Relaxed structures from a DFT study of P on Al's site in Al2O3 (R-3c)

They can include metastable forms and reference structures, such as a clean host or a free molecule. Learned potentials proposed many of the starting structures, and made any amorphous part.

A periodic cell (Al31O48P), relaxed in HSE06:
80
Lattice="-4.7595 -8.2436 0 -9.5189 0 0 -4.7595 -2.7479 -8.6638" pbc="T T T"
Al -9.549 -8.211 -8.467
Al -7.15 -4.16 -8.464
Al -11.853 -4.111 -8.467
Al -14.277 -8.242 -8.39
O -8.655 -9.685 -7.686
O -13.573 -4.146 -7.687
O -6.337 -2.646 -7.686
O -13.321 -9.624 -7.563
O -15.955 -8.383 -7.563
O -11.165 -8.358 -7.565
O -8.8 -6.767 -7.577
O -13.561 -6.717 -7.563
O -10.98 -5.482 -7.577
O -6.212 -5.488 -7.563
O -8.776 -4.236 -7.577
O -11.176 -2.633 -7.565
P -4.753 -2.746 -6.991
Al -7.156 -6.884 -6.722
Al -11.902 -6.849 -6.722
Al -9.496 -2.756 -6.723
Al -16.622 -9.646 -6.178
Al -11.886 -9.577 -6.184
Al -14.321 -5.509 -6.178
Al -9.519 -5.495 -6.238
O -14.957 -9.734 -5.407
O -7.894 -8.15 -5.423
O -12.649 -8.091 -5.409
O -15.226 -6.911 -5.408
O -10.454 -6.846 -5.399
O -12.628 -5.579 -5.422
O -7.879 -5.633 -5.399
O -10.222 -4.01 -5.399
O -8.034 -2.762 -5.422
O -10.378 -9.622 -5.229
O -5.515 -4.181 -5.226
O -12.66 -2.689 -5.232
Al -14.277 -8.244 -4.561
Al -9.535 -8.222 -4.53
Al -11.872 -4.119 -4.529
Al -7.15 -4.147 -4.529
Al -4.76 -2.748 -4.208
Al -11.902 -6.856 -4.076
Al -7.146 -6.881 -4.075
Al -9.504 -2.749 -4.075
O -6.216 -8.26 -3.251
O -13.562 -6.972 -3.252
O -8.776 -1.252 -3.251
O -10.99 -8.187 -3.18
O -8.789 -6.975 -3.232
O -11.164 -5.384 -3.231
O -6.453 -5.423 -3.179
O -8.601 -4.125 -3.231
O -3.818 -4.116 -3.217
O -11.112 -2.873 -3.18
O -6.414 -2.877 -3.217
O -4.044 -1.249 -3.219
Al -9.518 -5.496 -2.386
Al -4.766 -5.48 -2.432
Al -7.121 -1.376 -2.431
Al -2.39 -1.388 -2.43
Al -14.278 -8.243 -1.933
Al -9.512 -8.249 -1.92
Al -11.907 -4.123 -1.918
Al -7.137 -4.113 -1.918
O -12.615 -8.352 -1.093
O -7.865 -8.357 -1.076
O -10.222 -6.759 -1.054
O -5.498 -6.753 -1.092
O -12.822 -5.499 -1.072
O -8.073 -5.473 -1.052
O -10.26 -4.256 -1.052
O -5.49 -4.23 -1.068
O -7.87 -2.634 -1.073
O -3.111 -2.642 -1.066
O -10.44 -1.383 -1.09
O -5.675 -1.373 -1.067
Al -11.871 -6.869 -0.266
Al -7.154 -6.85 -0.264
Al -9.53 -2.77 -0.264
Al -4.759 -2.748 -0.232

A periodic cell (Al31O48P, charge -1, net moment 1 μB), relaxed in HSE06:
80
Lattice="-4.7595 -8.2436 0 -9.5189 0 0 -4.7595 -2.7479 -8.6638" pbc="T T T"
Al -14.272 -8.242 -8.398
Al -9.522 -8.186 -8.443
Al -7.178 -4.156 -8.445
Al -11.844 -4.139 -8.444
O -13.383 -9.596 -7.563
O -8.484 -9.421 -7.591
O -11.157 -8.363 -7.568
O -15.887 -8.329 -7.564
O -13.544 -6.796 -7.563
O -8.773 -6.731 -7.579
O -10.959 -5.515 -7.579
O -6.207 -5.483 -7.57
O -13.439 -4.416 -7.591
O -8.81 -4.231 -7.578
O -11.178 -2.634 -7.568
O -6.615 -2.64 -7.59
P -4.757 -2.747 -7.358
Al -11.902 -6.877 -6.721
Al -7.121 -6.871 -6.721
Al -9.517 -2.733 -6.721
Al -16.673 -9.632 -6.202
Al -11.871 -9.623 -6.2
Al -14.278 -5.472 -6.201
Al -9.515 -5.494 -6.245
O -14.991 -9.726 -5.394
O -12.629 -8.123 -5.392
O -7.86 -8.116 -5.39
O -15.199 -6.879 -5.392
O -10.438 -6.859 -5.402
O -12.611 -5.616 -5.391
O -7.871 -5.612 -5.402
O -10.234 -4.013 -5.402
O -8.07 -2.752 -5.39
O -10.331 -9.643 -5.287
O -5.513 -4.128 -5.288
O -12.697 -2.712 -5.285
Al -14.273 -8.242 -4.555
Al -11.884 -4.115 -4.55
Al -9.523 -8.236 -4.55
Al -7.134 -4.132 -4.549
Al -4.754 -2.746 -4.271
Al -11.897 -6.861 -4.075
Al -7.138 -6.873 -4.076
Al -9.508 -2.745 -4.075
O -10.99 -8.203 -3.188
O -6.207 -8.245 -3.229
O -13.55 -6.981 -3.228
O -8.792 -6.969 -3.238
O -11.154 -5.379 -3.239
O -6.429 -5.416 -3.188
O -8.596 -4.13 -3.239
O -3.816 -4.111 -3.24
O -11.122 -2.859 -3.187
O -6.406 -2.874 -3.24
O -8.784 -1.252 -3.229
O -4.041 -1.25 -3.239
Al -9.513 -5.494 -2.39
Al -4.744 -5.475 -2.426
Al -7.123 -1.39 -2.425
Al -2.395 -1.372 -2.425
Al -14.273 -8.242 -1.881
Al -9.521 -8.247 -1.933
Al -11.894 -4.11 -1.933
Al -7.126 -4.123 -1.934
O -12.61 -8.351 -1.054
O -7.879 -8.357 -1.103
O -10.233 -6.756 -1.07
O -5.492 -6.748 -1.055
O -12.81 -5.476 -1.105
O -8.061 -5.488 -1.07
O -10.245 -4.241 -1.071
O -5.478 -4.226 -1.073
O -7.852 -2.649 -1.105
O -3.112 -2.635 -1.074
O -10.44 -1.385 -1.055
O -5.674 -1.379 -1.073
Al -7.177 -6.864 -0.234
Al -11.869 -6.829 -0.233
Al -9.495 -2.786 -0.235
Al -4.756 -2.746 -0.232

A periodic cell (Al31O48P, charge -2), relaxed in HSE06:
80
Lattice="-4.7595 -8.2436 0 -9.5189 0 0 -4.7595 -2.7479 -8.6638" pbc="T T T"
Al -9.529 -8.171 -8.463
Al -7.197 -4.166 -8.462
Al -11.832 -4.149 -8.463
Al -14.279 -8.243 -8.415
O -13.406 -9.588 -7.581
O -8.461 -9.386 -7.639
O -11.164 -8.362 -7.578
O -15.88 -8.321 -7.581
O -13.547 -6.816 -7.581
O -8.773 -6.727 -7.592
O -10.959 -5.526 -7.592
O -6.212 -5.487 -7.581
O -13.42 -4.466 -7.64
O -8.825 -4.232 -7.591
P -4.758 -2.748 -7.585
O -11.179 -2.635 -7.58
O -6.673 -2.635 -7.637
Al -11.917 -6.885 -6.724
Al -7.115 -6.877 -6.724
Al -9.523 -2.723 -6.725
Al -9.519 -5.497 -6.262
Al -16.708 -9.653 -6.221
Al -11.846 -9.645 -6.221
Al -14.283 -5.438 -6.223
O -15.004 -9.723 -5.398
O -12.633 -8.135 -5.398
O -7.867 -8.118 -5.411
O -15.196 -6.877 -5.397
O -10.441 -6.859 -5.417
O -12.614 -5.617 -5.411
O -7.879 -5.615 -5.418
O -10.237 -4.017 -5.42
O -8.076 -2.757 -5.409
O -10.338 -9.633 -5.283
O -5.526 -4.139 -5.285
O -12.693 -2.719 -5.282
Al -9.526 -8.236 -4.563
Al -11.886 -4.12 -4.564
Al -7.141 -4.134 -4.564
Al -14.277 -8.244 -4.484
Al -4.762 -2.749 -4.334
Al -11.912 -6.868 -4.087
Al -7.134 -6.881 -4.087
Al -9.513 -2.737 -4.087
O -8.793 -6.965 -3.256
O -11.155 -5.387 -3.258
O -8.607 -4.131 -3.258
O -3.824 -4.117 -3.261
O -6.414 -2.872 -3.259
O -4.041 -1.253 -3.261
O -10.978 -8.198 -3.211
O -6.223 -8.239 -3.231
O -13.542 -6.976 -3.23
O -6.448 -5.407 -3.211
O -11.132 -2.878 -3.21
O -8.79 -1.27 -3.23
Al -4.754 -5.485 -2.462
Al -7.132 -1.382 -2.461
Al -2.391 -1.374 -2.462
Al -9.518 -5.494 -2.407
Al -9.522 -8.26 -1.958
Al -11.91 -4.111 -1.958
Al -7.124 -4.119 -1.957
Al -14.279 -8.245 -1.582
O -12.508 -8.352 -1.109
O -7.887 -8.361 -1.131
O -10.226 -6.759 -1.09
O -5.552 -6.658 -1.112
O -12.815 -5.477 -1.133
O -8.072 -5.48 -1.088
O -10.257 -4.253 -1.09
O -5.484 -4.208 -1.089
O -7.853 -2.653 -1.134
O -3.132 -2.647 -1.09
O -10.496 -1.481 -1.112
O -5.66 -1.391 -1.089
Al -7.208 -6.862 -0.246
Al -11.854 -6.812 -0.247
Al -9.49 -2.815 -0.248
Al -4.758 -2.748 -0.247

A periodic cell (Al31O48P, charge -3, net moment 1 μB), relaxed in HSE06:
80
Lattice="-4.7595 -8.2436 0 -9.5189 0 0 -4.7595 -2.7479 -8.6638" pbc="T T T"
Al -11.8 -4.138 -8.453
Al -14.296 -8.237 -8.421
Al -9.521 -8.198 -8.412
Al -7.135 -4.151 -8.429
O -13.456 -9.562 -7.58
O -8.421 -9.327 -7.624
O -15.857 -8.312 -7.58
O -11.178 -8.322 -7.568
O -13.541 -6.834 -7.588
O -8.768 -6.717 -7.581
O -6.215 -5.554 -7.582
O -10.93 -5.524 -7.589
O -13.322 -4.531 -7.633
O -8.797 -4.225 -7.586
P -4.975 -3.024 -7.571
O -11.167 -2.64 -7.576
O -6.768 -2.517 -7.616
Al -11.921 -6.864 -6.724
Al -7.118 -6.914 -6.715
Al -9.524 -2.71 -6.724
Al -9.51 -5.497 -6.265
Al -16.76 -9.675 -6.244
Al -11.862 -9.608 -6.201
Al -14.296 -5.434 -6.224
O -15.028 -9.734 -5.398
O -12.642 -8.126 -5.392
O -7.882 -8.123 -5.401
O -15.203 -6.884 -5.391
O -10.439 -6.859 -5.41
O -12.613 -5.616 -5.417
O -7.882 -5.62 -5.404
O -10.24 -4.026 -5.424
O -8.078 -2.762 -5.413
O -10.344 -9.647 -5.277
O -12.727 -2.743 -5.294
O -5.533 -4.191 -5.202
Al -9.535 -8.245 -4.558
Al -11.894 -4.123 -4.567
Al -7.162 -4.141 -4.544
Al -14.291 -8.249 -4.437
Al -4.772 -2.765 -4.316
Al -11.921 -6.872 -4.087
Al -7.135 -6.889 -4.083
Al -9.524 -2.739 -4.102
O -6.257 -8.249 -3.254
O -13.538 -6.951 -3.265
O -11.157 -5.394 -3.263
O -8.615 -4.138 -3.263
O -8.771 -1.299 -3.281
O -4.047 -1.26 -3.253
O -10.986 -8.208 -3.204
O -8.802 -6.973 -3.249
O -6.458 -5.425 -3.176
O -3.828 -4.122 -3.247
O -11.152 -2.899 -3.243
O -6.416 -2.875 -3.248
Al -7.164 -1.382 -2.461
Al -2.384 -1.383 -2.471
Al -9.528 -5.5 -2.41
Al -4.746 -5.513 -2.443
Al -11.915 -4.112 -1.959
Al -7.11 -4.122 -1.95
Al -9.519 -8.263 -1.948
Al -14.317 -8.284 -1.283
O -10.492 -1.575 -1.21
O -12.527 -8.356 -1.085
O -7.868 -8.357 -1.125
O -10.24 -6.765 -1.092
O -5.554 -6.666 -1.076
O -12.81 -5.479 -1.141
O -8.084 -5.472 -1.094
O -10.254 -4.262 -1.101
O -5.478 -4.217 -1.075
O -7.848 -2.661 -1.145
O -3.128 -2.648 -1.087
O -5.653 -1.391 -1.082
Al -11.873 -6.799 -0.212
Al -7.237 -6.822 -0.232
Al -9.473 -2.832 -0.237
Al -4.737 -2.754 -0.24

A periodic cell (Al31O48P, charge -4), relaxed in HSE06:
80
Lattice="-4.7595 -8.2436 0 -9.5189 0 0 -4.7595 -2.7479 -8.6638" pbc="T T T"
Al -9.497 -8.279 -8.419
Al -14.249 -8.218 -8.433
Al -11.765 -4.124 -8.399
Al -7.15 -4.144 -8.415
O -10.868 -5.663 -7.674
O -11.022 -2.514 -7.703
O -13.379 -9.564 -7.596
O -8.403 -9.382 -7.64
O -11.14 -8.381 -7.577
O -15.826 -8.291 -7.592
O -13.523 -6.761 -7.584
O -8.763 -6.771 -7.601
O -6.345 -5.577 -7.593
O -8.817 -4.249 -7.596
O -6.642 -2.647 -7.632
P -13.818 -3.697 -7.467
Al -7.155 -6.938 -6.755
Al -9.479 -2.699 -6.762
Al -11.914 -6.916 -6.715
O -12.336 -4.173 -6.723
Al -16.747 -9.665 -6.287
Al -11.762 -9.721 -6.272
Al -9.507 -5.522 -6.297
Al -14.406 -5.47 -6.204
O -15.002 -9.746 -5.426
O -12.607 -8.229 -5.416
O -7.873 -8.115 -5.409
O -15.226 -6.915 -5.399
O -10.437 -6.879 -5.422
O -7.89 -5.626 -5.397
O -10.215 -4.037 -5.422
O -8.071 -2.774 -5.409
O -10.296 -9.683 -5.292
O -12.723 -5.831 -5.283
O -5.556 -4.179 -5.141
O -12.706 -2.534 -5.113
Al -12.005 -4.157 -4.907
Al -14.26 -8.282 -4.587
Al -9.522 -8.265 -4.564
Al -7.183 -4.142 -4.531
Al -4.772 -2.753 -4.25
Al -11.902 -6.896 -4.054
Al -7.138 -6.896 -4.096
Al -9.555 -2.771 -4.104
O -6.219 -8.267 -3.255
O -8.786 -6.973 -3.262
O -11.133 -5.408 -3.271
O -8.597 -4.141 -3.254
O -3.813 -4.137 -3.285
O -8.79 -1.289 -3.251
O -10.969 -8.23 -3.226
O -13.575 -7.028 -3.235
O -6.447 -5.461 -3.162
O -6.417 -2.874 -3.221
O -11.092 -2.842 -3.168
O -4.066 -1.231 -3.202
Al -9.517 -5.502 -2.411
Al -4.728 -5.496 -2.431
Al -7.131 -1.391 -2.408
Al -2.398 -1.387 -2.428
Al -11.868 -4.114 -2.051
Al -14.252 -8.259 -1.891
Al -9.519 -8.249 -1.939
Al -7.106 -4.146 -1.93
O -12.531 -8.299 -1.214
O -12.778 -5.472 -1.174
O -7.89 -8.355 -1.128
O -5.466 -6.785 -1.058
O -10.214 -6.733 -1.127
O -8.037 -5.499 -1.075
O -5.451 -4.276 -1.114
O -10.207 -4.225 -1.102
O -7.822 -2.673 -1.123
O -3.112 -2.65 -1.115
O -10.471 -1.373 -1.094
O -5.651 -1.401 -1.081
Al -11.867 -6.818 -0.258
Al -4.722 -2.806 -0.265
Al -7.15 -6.912 -0.212
Al -9.467 -2.738 -0.224

A periodic cell (Al31O48P, charge +2), relaxed in DD-RSH-CAM:
80
Lattice="-4.7595 -8.2436 0 -9.5189 0 0 -4.7595 -2.7479 -8.6638" pbc="T T T"
Al -14.275 -8.245 -8.432
Al -9.548 -8.248 -8.43
Al -11.881 -4.093 -8.432
Al -7.116 -4.15 -8.431
O -13.309 -9.641 -7.598
O -15.967 -8.384 -7.599
O -11.184 -8.373 -7.589
O -8.803 -6.774 -7.583
O -13.553 -6.707 -7.599
O -10.981 -5.478 -7.583
O -6.191 -5.505 -7.589
O -8.765 -4.238 -7.584
O -11.174 -2.612 -7.589
O -13.591 -4.034 -7.451
O -8.744 -9.76 -7.446
O -6.213 -2.693 -7.449
Al -11.888 -6.86 -6.745
Al -7.152 -6.87 -6.745
Al -9.511 -2.764 -6.745
P -4.756 -2.754 -6.634
Al -16.625 -9.604 -6.265
Al -11.924 -9.599 -6.264
Al -14.279 -5.527 -6.264
Al -9.517 -5.496 -6.261
O -10.199 -9.827 -5.483
O -5.431 -3.928 -5.48
O -12.921 -2.739 -5.481
O -15.001 -9.735 -5.425
O -12.625 -8.131 -5.424
O -7.864 -8.142 -5.427
O -15.201 -6.87 -5.425
O -10.439 -6.881 -5.427
O -12.633 -5.61 -5.427
O -7.856 -5.606 -5.426
O -10.255 -4.006 -5.425
O -8.055 -2.742 -5.427
Al -14.277 -8.244 -4.565
Al -9.488 -8.217 -4.566
Al -11.888 -4.162 -4.567
Al -7.177 -4.112 -4.566
Al -11.897 -6.888 -4.097
Al -7.12 -6.863 -4.097
Al -9.53 -2.739 -4.096
Al -4.756 -2.749 -3.978
O -10.953 -8.266 -3.284
O -8.77 -6.987 -3.252
O -11.182 -5.395 -3.252
O -6.401 -5.355 -3.284
O -8.598 -4.106 -3.25
O -11.195 -2.867 -3.284
O -6.21 -8.244 -3.248
O -13.547 -6.986 -3.248
O -3.837 -4.136 -3.247
O -6.417 -2.851 -3.248
O -8.792 -1.258 -3.249
O -4.017 -1.257 -3.248
Al -9.517 -5.498 -2.433
Al -4.773 -5.513 -2.41
Al -7.142 -1.355 -2.41
Al -2.356 -1.382 -2.41
Al -9.489 -8.253 -1.92
Al -14.276 -8.244 -1.926
Al -11.918 -4.142 -1.92
Al -7.143 -4.094 -1.921
O -12.618 -8.347 -1.079
O -10.212 -6.765 -1.097
O -5.501 -6.761 -1.077
O -8.073 -5.464 -1.097
O -10.266 -4.266 -1.097
O -5.492 -4.24 -1.088
O -3.102 -2.643 -1.088
O -10.431 -1.387 -1.079
O -5.678 -1.368 -1.09
O -7.823 -8.357 -1.044
O -12.838 -5.534 -1.044
O -7.889 -2.603 -1.044
Al -11.835 -6.887 -0.301
Al -7.156 -6.81 -0.301
Al -9.563 -2.797 -0.302
Al -4.758 -2.749 -0.242

A periodic cell (Al31O48P, charge +1, net moment 1 μB), relaxed in DD-RSH-CAM:
80
Lattice="-4.7595 -8.2436 0 -9.5189 0 0 -4.7595 -2.7479 -8.6638" pbc="T T T"
Al -9.566 -8.206 -8.475
Al -7.145 -4.186 -8.475
Al -11.837 -4.1 -8.476
Al -14.276 -8.245 -8.412
O -8.728 -9.742 -7.607
O -13.298 -9.634 -7.578
O -15.966 -8.397 -7.578
O -11.177 -8.364 -7.582
O -8.807 -6.774 -7.587
O -13.563 -6.703 -7.577
O -10.978 -5.474 -7.587
O -6.203 -5.502 -7.581
O -8.765 -4.242 -7.587
O -13.588 -4.054 -7.609
O -6.234 -2.689 -7.607
O -11.17 -2.625 -7.581
P -4.757 -2.748 -7
Al -7.164 -6.891 -6.732
Al -11.9 -6.838 -6.733
Al -9.486 -2.763 -6.732
Al -16.602 -9.647 -6.181
Al -11.899 -9.559 -6.181
Al -14.328 -5.529 -6.18
Al -9.517 -5.497 -6.246
O -14.957 -9.735 -5.412
O -7.881 -8.156 -5.432
O -12.646 -8.091 -5.412
O -15.225 -6.91 -5.412
O -10.455 -6.854 -5.415
O -12.637 -5.586 -5.432
O -7.871 -5.632 -5.415
O -10.223 -4.006 -5.415
O -8.033 -2.75 -5.432
O -10.316 -9.666 -5.325
O -5.507 -4.106 -5.323
O -12.727 -2.72 -5.324
Al -14.276 -8.245 -4.556
Al -9.526 -8.231 -4.558
Al -11.88 -4.123 -4.559
Al -7.145 -4.138 -4.558
Al -4.757 -2.75 -4.175
Al -11.901 -6.86 -4.085
Al -7.143 -6.88 -4.085
Al -9.505 -2.75 -4.085
O -6.212 -8.257 -3.25
O -10.975 -8.213 -3.223
O -13.559 -6.978 -3.25
O -8.783 -6.983 -3.242
O -11.171 -5.387 -3.242
O -6.436 -5.403 -3.222
O -8.595 -4.119 -3.242
O -3.827 -4.125 -3.234
O -11.138 -2.875 -3.222
O -6.413 -2.867 -3.235
O -8.779 -1.255 -3.25
O -4.032 -1.256 -3.235
Al -9.517 -5.497 -2.412
Al -4.771 -5.489 -2.44
Al -7.123 -1.367 -2.44
Al -2.377 -1.392 -2.44
Al -9.494 -8.255 -1.935
Al -14.276 -8.245 -1.937
Al -11.916 -4.137 -1.935
Al -7.139 -4.099 -1.935
O -7.838 -8.36 -1.057
O -12.609 -8.344 -1.088
O -10.206 -6.764 -1.075
O -5.505 -6.755 -1.086
O -12.834 -5.52 -1.056
O -8.075 -5.461 -1.075
O -10.268 -4.267 -1.075
O -5.492 -4.231 -1.085
O -7.877 -2.613 -1.056
O -3.106 -2.646 -1.083
O -10.434 -1.394 -1.086
O -5.672 -1.371 -1.084
Al -11.837 -6.873 -0.289
Al -7.164 -6.82 -0.289
Al -9.548 -2.8 -0.289
Al -4.757 -2.749 -0.245

A periodic cell (Al31O48P), relaxed in DD-RSH-CAM:
80
Lattice="-4.7595 -8.2436 0 -9.5189 0 0 -4.7595 -2.7479 -8.6638" pbc="T T T"
Al -9.558 -8.208 -8.477
Al -7.149 -4.172 -8.476
Al -11.846 -4.105 -8.477
Al -14.277 -8.243 -8.391
O -8.68 -9.706 -7.719
O -13.582 -4.113 -7.721
O -6.298 -2.659 -7.718
O -13.31 -9.628 -7.56
O -15.961 -8.389 -7.56
O -11.168 -8.36 -7.562
O -8.805 -6.769 -7.576
O -13.563 -6.709 -7.559
O -10.979 -5.476 -7.576
O -6.21 -5.49 -7.561
O -8.771 -4.239 -7.576
O -11.175 -2.632 -7.563
P -4.757 -2.747 -7.055
Al -7.162 -6.89 -6.719
Al -11.904 -6.839 -6.719
Al -9.488 -2.758 -6.719
Al -16.61 -9.655 -6.159
Al -11.886 -9.56 -6.162
Al -14.335 -5.518 -6.157
Al -9.519 -5.495 -6.234
O -14.948 -9.735 -5.402
O -7.895 -8.155 -5.423
O -12.652 -8.081 -5.404
O -15.233 -6.919 -5.402
O -10.46 -6.841 -5.396
O -12.632 -5.575 -5.422
O -7.881 -5.639 -5.396
O -10.214 -4.008 -5.397
O -8.029 -2.76 -5.423
O -10.391 -9.606 -5.209
O -5.522 -4.199 -5.205
O -12.64 -2.685 -5.209
Al -14.277 -8.244 -4.555
Al -9.538 -8.221 -4.524
Al -7.149 -4.151 -4.524
Al -11.868 -4.116 -4.524
Al -4.759 -2.748 -4.239
Al -11.903 -6.854 -4.071
Al -7.149 -6.882 -4.07
Al -9.502 -2.75 -4.071
O -6.214 -8.262 -3.25
O -13.565 -6.973 -3.251
O -8.775 -1.25 -3.25
O -10.987 -8.18 -3.175
O -8.79 -6.975 -3.229
O -11.164 -5.384 -3.229
O -6.459 -5.425 -3.173
O -8.6 -4.126 -3.229
O -3.815 -4.12 -3.214
O -11.108 -2.879 -3.174
O -6.419 -2.878 -3.214
O -4.042 -1.244 -3.215
Al -9.518 -5.496 -2.384
Al -4.769 -5.478 -2.436
Al -7.118 -1.373 -2.436
Al -2.389 -1.391 -2.435
Al -9.509 -8.251 -1.92
Al -14.278 -8.243 -1.934
Al -11.91 -4.126 -1.919
Al -7.137 -4.109 -1.919
O -7.863 -8.358 -1.07
O -12.607 -8.35 -1.104
O -10.22 -6.758 -1.051
O -5.503 -6.745 -1.103
O -12.824 -5.499 -1.068
O -8.075 -5.472 -1.05
O -5.491 -4.228 -1.067
O -7.869 -2.631 -1.069
O -3.111 -2.643 -1.066
O -10.444 -1.392 -1.101
O -5.674 -1.374 -1.067
O -10.26 -4.258 -1.05
Al -11.87 -6.869 -0.267
Al -7.153 -6.846 -0.267
Al -9.532 -2.772 -0.266
Al -4.758 -2.748 -0.23

A periodic cell (Al31O48P, charge -1, net moment 1 μB), relaxed in DD-RSH-CAM:
80
Lattice="-4.7595 -8.2436 0 -9.5189 0 0 -4.7595 -2.7479 -8.6638" pbc="T T T"
Al -14.272 -8.242 -8.394
Al -9.521 -8.181 -8.448
Al -7.183 -4.159 -8.449
Al -11.838 -4.141 -8.448
O -13.38 -9.598 -7.563
O -8.484 -9.431 -7.611
O -11.157 -8.364 -7.568
O -15.889 -8.33 -7.564
O -13.543 -6.792 -7.563
O -8.776 -6.729 -7.577
O -10.957 -5.514 -7.577
O -6.206 -5.483 -7.568
O -13.448 -4.412 -7.612
O -8.81 -4.233 -7.577
O -11.179 -2.632 -7.568
O -6.607 -2.634 -7.61
P -4.758 -2.748 -7.378
Al -11.901 -6.878 -6.718
Al -7.121 -6.871 -6.718
Al -9.518 -2.734 -6.718
Al -16.676 -9.636 -6.198
Al -11.865 -9.622 -6.197
Al -14.281 -5.466 -6.198
Al -9.513 -5.493 -6.243
O -14.989 -9.726 -5.394
O -12.631 -8.121 -5.393
O -7.86 -8.117 -5.392
O -15.2 -6.879 -5.393
O -10.439 -6.857 -5.4
O -12.611 -5.616 -5.393
O -7.869 -5.615 -5.399
O -10.233 -4.011 -5.4
O -8.07 -2.75 -5.393
O -10.336 -9.637 -5.271
O -5.516 -4.136 -5.272
O -12.69 -2.711 -5.27
Al -14.274 -8.242 -4.552
Al -9.525 -8.236 -4.545
Al -11.883 -4.114 -4.545
Al -7.134 -4.132 -4.545
Al -4.754 -2.746 -4.277
Al -11.897 -6.861 -4.076
Al -7.138 -6.874 -4.076
Al -9.506 -2.746 -4.076
O -10.989 -8.203 -3.185
O -6.207 -8.247 -3.229
O -13.551 -6.979 -3.229
O -8.792 -6.97 -3.238
O -11.154 -5.378 -3.239
O -6.431 -5.414 -3.186
O -8.594 -4.131 -3.239
O -3.812 -4.116 -3.236
O -11.121 -2.861 -3.185
O -6.412 -2.876 -3.236
O -8.783 -1.252 -3.229
O -4.039 -1.242 -3.235
Al -9.514 -5.494 -2.39
Al -4.743 -5.474 -2.424
Al -7.123 -1.391 -2.424
Al -2.396 -1.373 -2.425
Al -14.273 -8.241 -1.889
Al -9.521 -8.247 -1.935
Al -11.894 -4.11 -1.936
Al -7.126 -4.123 -1.935
O -12.611 -8.354 -1.054
O -7.88 -8.359 -1.102
O -10.231 -6.752 -1.07
O -5.49 -6.748 -1.054
O -12.81 -5.475 -1.105
O -8.066 -5.486 -1.071
O -10.243 -4.246 -1.072
O -5.477 -4.227 -1.072
O -7.851 -2.649 -1.103
O -3.113 -2.633 -1.073
O -10.442 -1.382 -1.055
O -5.675 -1.38 -1.072
Al -7.18 -6.861 -0.238
Al -11.865 -6.829 -0.236
Al -9.498 -2.791 -0.238
Al -4.755 -2.746 -0.229

A periodic cell (Al31O48P, charge -2), relaxed in DD-RSH-CAM:
80
Lattice="-4.7595 -8.2436 0 -9.5189 0 0 -4.7595 -2.7479 -8.6638" pbc="T T T"
Al -9.524 -8.171 -8.467
Al -11.832 -4.153 -8.467
Al -7.198 -4.163 -8.466
Al -14.277 -8.244 -8.411
O -8.457 -9.393 -7.652
O -13.427 -4.467 -7.653
O -6.672 -2.626 -7.651
O -13.407 -9.592 -7.584
O -11.161 -8.363 -7.578
O -15.879 -8.32 -7.586
O -13.546 -6.815 -7.584
O -8.775 -6.726 -7.592
O -10.958 -5.525 -7.592
O -6.212 -5.485 -7.577
O -8.823 -4.234 -7.592
P -4.759 -2.749 -7.621
O -11.181 -2.636 -7.578
Al -11.917 -6.887 -6.723
Al -7.115 -6.878 -6.723
Al -9.524 -2.724 -6.723
Al -9.519 -5.496 -6.264
Al -16.708 -9.654 -6.219
Al -11.844 -9.641 -6.219
Al -14.284 -5.436 -6.22
O -15 -9.729 -5.397
O -12.633 -8.129 -5.397
O -7.871 -8.118 -5.413
O -15.202 -6.876 -5.397
O -10.443 -6.856 -5.417
O -12.612 -5.615 -5.414
O -7.879 -5.618 -5.417
O -10.235 -4.017 -5.417
O -8.074 -2.758 -5.413
O -10.345 -9.63 -5.267
O -5.528 -4.146 -5.268
O -12.684 -2.715 -5.267
Al -9.532 -8.235 -4.558
Al -11.884 -4.117 -4.559
Al -7.142 -4.138 -4.558
Al -14.279 -8.244 -4.482
Al -4.759 -2.749 -4.338
Al -11.91 -6.867 -4.088
Al -7.135 -6.882 -4.088
Al -9.51 -2.739 -4.088
O -8.795 -6.966 -3.257
O -11.155 -5.384 -3.257
O -8.606 -4.135 -3.257
O -3.816 -4.124 -3.256
O -6.421 -2.876 -3.257
O -4.04 -1.241 -3.256
O -10.979 -8.201 -3.207
O -6.228 -8.242 -3.239
O -13.541 -6.971 -3.24
O -6.446 -5.406 -3.208
O -11.131 -2.877 -3.208
O -8.786 -1.271 -3.239
Al -4.751 -5.488 -2.458
Al -7.135 -1.386 -2.459
Al -2.39 -1.372 -2.458
Al -9.518 -5.496 -2.406
Al -9.525 -8.258 -1.957
Al -11.908 -4.108 -1.958
Al -7.123 -4.12 -1.958
Al -14.278 -8.244 -1.579
O -12.515 -8.358 -1.109
O -7.891 -8.361 -1.132
O -10.229 -6.754 -1.089
O -5.545 -6.663 -1.11
O -12.811 -5.473 -1.133
O -8.075 -5.482 -1.089
O -10.251 -4.255 -1.09
O -5.481 -4.21 -1.087
O -7.853 -2.658 -1.133
O -3.133 -2.644 -1.086
O -10.496 -1.471 -1.11
O -5.663 -1.392 -1.087
Al -7.211 -6.859 -0.246
Al -11.854 -6.813 -0.246
Al -9.492 -2.816 -0.248
Al -4.759 -2.748 -0.246
